Crystal record: Sc3YN (Pm-3m)

This crystal was built from Sc3InN (Pm-3m) by replacing In by Y.

How was it computed?
Structure relaxed by PBE in the program VASP. Relaxed separately: the machine-learned potential PET-OMat-S.

Computing times, on virtual CPUs of a shared server
Method | k-points | One run
PBE (VASP) | 8×8×8 | 65 s on 1 CPU
r2SCAN (VASP) | 8×8×8 | 2.5 min on 2 CPUs
PET-OMat-S | n/a | under 1 s on 1 CPU
One run is the wall time to compute the 5-atom cell from scratch, at fixed geometry with those k-points, plus any analysis of its bands, orbitals and charges, which differs between methods.

PBE: This metal's shear constants change too much with the k-mesh or smearing to give. The plasma energy is the unscreened one, from the bands' slopes on the Fermi surface, which was sampled on a fine grid of its own, and not on the k-mesh. It is not the plasmon's energy, which is shifted by transitions between bands. Among metals that have been measured, Drude fits to optical data mostly come within 10% of such values for simple and noble metals. They are up to about 40% lower for transition metals and their compounds, and lower still for strongly correlated ones. The product ρλ of resistivity and mean free path follows from the Fermi surface alone, which was sampled on a fine grid of its own, and not on the k-mesh. It assumes one mean free path λ for all electrons, and gives neither ρ nor λ by itself. The smaller it is, the less resistivity a thin film's or wire's surfaces add. As a guide to real films it is rough: among metals that have been measured, fits to resistivity against thickness match it for some, and are larger for most, at times tenfold.

Where are the atoms?
{"space_group": "Pm-3m (No. 221)", "abc_angstrom": [4.646, 4.646, 4.646], "angles": [90, 90, 90], "sites": [["N", "1b", 0.5, 0.5, 0.5], ["Sc", "3c", 0, 0.5, 0.5], ["Y", "1a", 0, 0, 0]]}

What does the calculation predict?
Property | PBE | PET-OMat-S
Formation energy (eV/atom) | −0.522 | −0.542
Volume per atom (Å³) | 20.05 | 20.13
Drude plasma energy (mean over directions), in eV | 4.00 | n/a
Resistivity times mean free path, ρλ (mean over directions), in 10⁻¹⁶ Ω m² | 8.0 | n/a

It has no band gap in PBE, and the states at the Fermi level are mainly Sc d and Y d. LDA in the program Quantum ESPRESSO disagrees on the formation energy, giving −0.716 eV/atom.

What is known of its stability?
At 0 K, PBE finds no imaginary vibration at the zone centre.